Relaxed structures: Cs2Ca2AsSb

In Cs2Ca2AsSb, every Sb atom was replaced by P or Bi. Each began in the structure of Cs2Ca2AsSb, and the atoms and the lattice relaxed within its symmetry.

Cs2Ca2AsSb (P4mm), relaxed in PBEsol+D3(BJ) (GPAW):
{"group": "P4mm", "cell": {"a": 5.138, "c": 8.287}, "sites": [["As", "1b", 0.5, 0.5, 0.8197], ["Ca", "2c", 0, 0.5, 0.648], ["Cs", "1a", 0, 0, 0.0022], ["Cs", "1b", 0.5, 0.5, 0.2603], ["Sb", "1a", 0, 0, 0.4413]]}

Cs2Ca2AsSb (P4mm), relaxed in mBEEF (VASP):
{"group": "P4mm", "cell": {"a": 5.347, "c": 8.696}, "sites": [["As", "1b", 0.5, 0.5, 0.8094], ["Ca", "2c", 0, 0.5, 0.6469], ["Cs", "1a", 0, 0, 0.0025], ["Cs", "1b", 0.5, 0.5, 0.2646], ["Sb", "1a", 0, 0, 0.4492]]}

Cs2Ca2AsSb (P4mm), relaxed in vdW-DF (SIESTA):
{"group": "P4mm", "cell": {"a": 5.344, "c": 8.792}, "sites": [["As", "1b", 0.5, 0.5, 0.8143], ["Ca", "2c", 0, 0.5, 0.6465], ["Cs", "1a", 0, 0, 0.9991], ["Cs", "1b", 0.5, 0.5, 0.2669], ["Sb", "1a", 0, 0, 0.4461]]}

Cs2Ca2AsP (P4mm), relaxed in PBEsol+D3(BJ) (GPAW):
{"group": "P4mm", "cell": {"a": 4.98, "c": 7.921}, "sites": [["As", "1b", 0.5, 0.5, 0.8222], ["Ca", "2c", 0, 0.5, 0.6319], ["Cs", "1a", 0, 0, 0.0135], ["Cs", "1b", 0.5, 0.5, 0.2632], ["P", "1a", 0, 0, 0.4567]]}

Cs2Ca2AsP (P4mm), relaxed in mBEEF (VASP):
{"group": "P4mm", "cell": {"a": 5.181, "c": 8.287}, "sites": [["As", "1b", 0.5, 0.5, 0.8131], ["Ca", "2c", 0, 0.5, 0.6328], ["Cs", "1a", 0, 0, 0.0101], ["Cs", "1b", 0.5, 0.5, 0.2637], ["P", "1a", 0, 0, 0.4668]]}

Cs2Ca2AsP (P4mm), relaxed in vdW-DF (SIESTA):
{"group": "P4mm", "cell": {"a": 5.166, "c": 8.399}, "sites": [["As", "1b", 0.5, 0.5, 0.8179], ["Ca", "2c", 0, 0.5, 0.6321], ["Cs", "1a", 0, 0, 0.0077], ["Cs", "1b", 0.5, 0.5, 0.268], ["P", "1a", 0, 0, 0.4616]]}

Cs2Ca2AsBi (P4mm), relaxed in PBEsol (VASP):
{"group": "P4mm", "cell": {"a": 5.284, "c": 8.544}, "sites": [["As", "1b", 0.5, 0.5, 0.8118], ["Bi", "1a", 0, 0, 0.4421], ["Ca", "2c", 0, 0.5, 0.6506], ["Cs", "1a", 0, 0, 0.9996], ["Cs", "1b", 0.5, 0.5, 0.2647]]}

Cs2Ca2AsBi (P4mm), relaxed in PBEsol+D3(BJ) (GPAW):
{"group": "P4mm", "cell": {"a": 5.169, "c": 8.379}, "sites": [["As", "1b", 0.5, 0.5, 0.8196], ["Bi", "1a", 0, 0, 0.4375], ["Ca", "2c", 0, 0.5, 0.6515], ["Cs", "1a", 0, 0, 0.0004], ["Cs", "1b", 0.5, 0.5, 0.259]]}

Cs2Ca2AsBi (P4mm), relaxed in mBEEF (VASP):
{"group": "P4mm", "cell": {"a": 5.375, "c": 8.793}, "sites": [["As", "1b", 0.5, 0.5, 0.8089], ["Bi", "1a", 0, 0, 0.4447], ["Ca", "2c", 0, 0.5, 0.6499], ["Cs", "1a", 0, 0, 0.0013], ["Cs", "1b", 0.5, 0.5, 0.2647]]}

Cs2Ca2AsBi (P4mm), relaxed in vdW-DF (SIESTA):
{"group": "P4mm", "cell": {"a": 5.377, "c": 8.898}, "sites": [["As", "1b", 0.5, 0.5, 0.8139], ["Bi", "1a", 0, 0, 0.4428], ["Ca", "2c", 0, 0.5, 0.6496], ["Cs", "1a", 0, 0, 0.9972], ["Cs", "1b", 0.5, 0.5, 0.2663]]}
